Relaxed structures: Sc3Au2Ga4

In Sc3Au2Ga4, every Ga atom was replaced by Al or Zn. Each began in the structure of Sc3Au2Ga4, and the atoms and the lattice relaxed within its symmetry.

Sc3Au2Ga4 (C2/m), relaxed in PBEsol (GPAW):
{"group": "C2/m", "cell": {"a": 9.998, "b": 4.392, "c": 8.166, "beta": 116.54}, "sites": [["Au", "4i", 0.1088, 0.5, 0.2753], ["Ga", "4i", 0.0365, 0, 0.3714], ["Ga", "4i", 0.2422, 0.5, 0.0734], ["Sc", "2a", 0, 0, 0], ["Sc", "4i", 0.1684, 0.5, 0.6622]]}

Sc3Au2Ga4 (C2/m), relaxed in PBEsol+D3(BJ)-ATM (our DFT code):
{"group": "C2/m", "cell": {"a": 9.852, "b": 4.343, "c": 8.067, "beta": 116.95}, "sites": [["Au", "4i", 0.1096, 0.5, 0.2757], ["Ga", "4i", 0.0377, 0, 0.3732], ["Ga", "4i", 0.2412, 0.5, 0.0715], ["Sc", "2a", 0, 0, 0], ["Sc", "4i", 0.1678, 0.5, 0.6634]]}

Sc3Au2Ga4 (C2/m), relaxed in r2SCAN+SOC (our DFT code):
{"group": "C2/m", "cell": {"a": 10.114, "b": 4.362, "c": 8.146, "beta": 114.84}, "sites": [["Au", "4i", 0.1055, 0.5, 0.2731], ["Ga", "4i", 0.0276, 0, 0.3645], ["Ga", "4i", 0.2445, 0.5, 0.077], ["Sc", "2a", 0, 0, 0], ["Sc", "4i", 0.1719, 0.5, 0.6573]]}

Sc3Au2Ga4 (C2/m), relaxed in HSE06 (our DFT code):
{"group": "C2/m", "cell": {"a": 10.12, "b": 4.397, "c": 8.185, "beta": 115.34}, "sites": [["Au", "4i", 0.1075, 0.5, 0.2745], ["Ga", "4i", 0.0313, 0, 0.3668], ["Ga", "4i", 0.245, 0.5, 0.0771], ["Sc", "2a", 0, 0, 0], ["Sc", "4i", 0.1697, 0.5, 0.6596]]}

Sc3Au2Al4 (C2/m), unstable to distortion according to a learned potential, relaxed in PBEsol (GPAW):
{"group": "C2/m", "cell": {"a": 9.849, "b": 4.46, "c": 8.404, "beta": 119.29}, "sites": [["Al", "4i", 0.0804, 0, 0.4108], ["Al", "4i", 0.2066, 0.5, 0.0425], ["Au", "4i", 0.111, 0.5, 0.2765], ["Sc", "2a", 0, 0, 0], ["Sc", "4i", 0.1603, 0.5, 0.6753]]}

Sc3Au2Al4 (C2/m), unstable to distortion according to a learned potential, relaxed in PBEsol+D3(BJ)-ATM (our DFT code):
{"group": "C2/m", "cell": {"a": 9.734, "b": 4.42, "c": 8.325, "beta": 119.68}, "sites": [["Al", "4i", 0.08, 0, 0.4104], ["Al", "4i", 0.2073, 0.5, 0.0429], ["Au", "4i", 0.1111, 0.5, 0.2765], ["Sc", "2a", 0, 0, 0], ["Sc", "4i", 0.1602, 0.5, 0.6754]]}

Sc3Au2Al4 (C2/m), unstable to distortion according to a learned potential, relaxed in r2SCAN+SOC (our DFT code):
{"group": "C2/m", "cell": {"a": 10.049, "b": 4.443, "c": 8.304, "beta": 117.06}, "sites": [["Al", "4i", 0.0471, 0, 0.3777], ["Al", "4i", 0.2288, 0.5, 0.0656], ["Au", "4i", 0.1096, 0.5, 0.2775], ["Sc", "2a", 0, 0, 0], ["Sc", "4i", 0.1663, 0.5, 0.6661]]}

Sc3Au2Al4 (C2/m), unstable to distortion according to a learned potential, relaxed in HSE06 (our DFT code):
{"group": "C2/m", "cell": {"a": 10.093, "b": 4.453, "c": 8.315, "beta": 116.79}, "sites": [["Al", "4i", 0.0425, 0, 0.3735], ["Al", "4i", 0.2337, 0.5, 0.0702], ["Au", "4i", 0.1095, 0.5, 0.2773], ["Sc", "2a", 0, 0, 0], ["Sc", "4i", 0.1668, 0.5, 0.6647]]}

Sc3Au2Zn4 (C2/m), relaxed in PBEsol (GPAW):
{"group": "C2/m", "cell": {"a": 9.801, "b": 4.389, "c": 8.204, "beta": 119.02}, "sites": [["Au", "4i", 0.1093, 0.5, 0.2743], ["Sc", "2a", 0, 0, 0], ["Sc", "4i", 0.168, 0.5, 0.6652], ["Zn", "4i", 0.0575, 0, 0.3962], ["Zn", "4i", 0.2169, 0.5, 0.0435]]}

Sc3Au2Zn4 (C2/m), relaxed in PBEsol+D3(BJ)-ATM (our DFT code):
{"group": "C2/m", "cell": {"a": 9.675, "b": 4.352, "c": 8.12, "beta": 119.56}, "sites": [["Au", "4i", 0.11, 0.5, 0.275], ["Sc", "2a", 0, 0, 0], ["Sc", "4i", 0.1673, 0.5, 0.6662], ["Zn", "4i", 0.0578, 0, 0.3965], ["Zn", "4i", 0.218, 0.5, 0.0447]]}

Sc3Au2Zn4 (C2/m), relaxed in r2SCAN+SOC (our DFT code):
{"group": "C2/m", "cell": {"a": 9.875, "b": 4.392, "c": 8.243, "beta": 118.31}, "sites": [["Au", "4i", 0.1085, 0.5, 0.2737], ["Sc", "2a", 0, 0, 0], ["Sc", "4i", 0.1688, 0.5, 0.664], ["Zn", "4i", 0.0577, 0, 0.3961], ["Zn", "4i", 0.2149, 0.5, 0.0422]]}

Sc3Au2Zn4 (C2/m), relaxed in HSE06 (our DFT code):
{"group": "C2/m", "cell": {"a": 9.965, "b": 4.44, "c": 8.308, "beta": 118.72}, "sites": [["Au", "4i", 0.1077, 0.5, 0.2731], ["Sc", "2a", 0, 0, 0], ["Sc", "4i", 0.1694, 0.5, 0.6623], ["Zn", "4i", 0.0556, 0, 0.3932], ["Zn", "4i", 0.2152, 0.5, 0.0436]]}

Sc3Au2Al4 (C2/m), held on the lattice of Sc3Au2Ga4, relaxed in r2SCAN (our DFT code):
{"group": "C2/m", "cell": {"a": 10.122, "b": 4.374, "c": 8.159, "beta": 115.14}, "sites": [["Al", "4i", 0.0337, 0, 0.3669], ["Al", "4i", 0.2323, 0.5, 0.0698], ["Au", "4i", 0.1027, 0.5, 0.2726], ["Sc", "2a", 0, 0, 0], ["Sc", "4i", 0.1715, 0.5, 0.6601]]}

Sc3Au2Al4 (C2/m), held on the lattice of Sc3Au2Ga4, relaxed in PBEsol (GPAW):
{"group": "C2/m", "cell": {"a": 9.998, "b": 4.392, "c": 8.165, "beta": 116.54}, "sites": [["Al", "4i", 0.0495, 0, 0.3804], ["Al", "4i", 0.2279, 0.5, 0.0639], ["Au", "4i", 0.1104, 0.5, 0.2784], ["Sc", "2a", 0, 0, 0], ["Sc", "4i", 0.1659, 0.5, 0.6665]]}

Sc3Au2Al4 (C2/m), held on the lattice of Sc3Au2Ga4, relaxed in PBEsol+D3(BJ)-ATM (our DFT code):
{"group": "C2/m", "cell": {"a": 9.852, "b": 4.343, "c": 8.067, "beta": 116.93}, "sites": [["Al", "4i", 0.0575, 0, 0.3882], ["Al", "4i", 0.2248, 0.5, 0.0602], ["Au", "4i", 0.1132, 0.5, 0.2805], ["Sc", "2a", 0, 0, 0], ["Sc", "4i", 0.1634, 0.5, 0.6695]]}

Sc3Au2Al4 (C2/m), held on the lattice of Sc3Au2Ga4, relaxed in r2SCAN+SOC (our DFT code):
{"group": "C2/m", "cell": {"a": 10.114, "b": 4.362, "c": 8.146, "beta": 114.84}, "sites": [["Al", "4i", 0.0316, 0, 0.3651], ["Al", "4i", 0.2309, 0.5, 0.0692], ["Au", "4i", 0.1005, 0.5, 0.2713], ["Sc", "2a", 0, 0, 0], ["Sc", "4i", 0.173, 0.5, 0.6588]]}

Sc3Au2Al4 (C2/m), held on the lattice of Sc3Au2Ga4, relaxed in HSE06 (our DFT code):
{"group": "C2/m", "cell": {"a": 10.121, "b": 4.398, "c": 8.185, "beta": 115.33}, "sites": [["Al", "4i", 0.0362, 0, 0.3684], ["Al", "4i", 0.2346, 0.5, 0.0716], ["Au", "4i", 0.1053, 0.5, 0.2744], ["Sc", "2a", 0, 0, 0], ["Sc", "4i", 0.1698, 0.5, 0.6612]]}
